Co2Ni3CuAl6 (Pmm2)

The starting structure is that of NiAl (Pm-3m), with 1/6 of the Ni replaced by Cu and 1/3 of the Ni replaced by Co in one ordered arrangement.

PBEsol: plane-wave DFT (VASP), gave the structure
PET-OMat-S: machine-learned potential, relaxed for itself

Computing times, on virtual CPUs of a shared server
Method | k-points | One run
PBEsol (VASP) | 12×8×3 | 4 min on 2 CPUs
r2SCAN (VASP) | 12×8×3 | 5.6 min on 6 CPUs
PET-OMat-S | n/a | under 1 s on 1 CPU
One run is the wall time to compute the 12-atom cell from scratch, at fixed geometry with those k-points, plus any analysis of its bands, orbitals and charges, which differs between methods.

The density of states is a broadened average over interpolated bands, and can be 20% or more from the value at the Fermi level itself. The properties listed below are for a state with no moment on Co or Ni.

{"space_group": "Pmm2 (No. 25)", "abc_angstrom": [2.846, 4.059, 12.201], "angles": [90, 90, 90], "sites": [["Al", "1d", 0.5, 0.5, 0.003], ["Al", "1c", 0.5, 0, 0.1645], ["Al", "1d", 0.5, 0.5, 0.3304], ["Al", "1c", 0.5, 0, 0.4941], ["Al", "1d", 0.5, 0.5, 0.6671], ["Al", "1c", 0.5, 0, 0.8409], ["Co", "1a", 0, 0, 0.0019], ["Co", "1b", 0, 0.5, 0.1668], ["Ni", "1a", 0, 0, 0.3295], ["Ni", "1b", 0, 0.5, 0.4994], ["Ni", "1b", 0, 0.5, 0.8351], ["Cu", "1a", 0, 0, 0.6672]]}

At 0 K, PET-OMat-S finds no imaginary vibration in a supercell of 48 atoms.

Method | Formation energy (eV/atom) | Volume per atom (Å³) | Bulk modulus (GPa) | Density of states within 0.4 eV of E_F (states/eV per atom)
PBEsol | −0.586 | 11.75 | n/a | 0.43
PET-OMat-S | −0.566 | 12.06 | 155 | n/a

It has no band gap in PBEsol, and the states at the Fermi level are mainly Co d and Ni d. The force field EAM disagrees on the volume per atom, giving 13.31 Å³.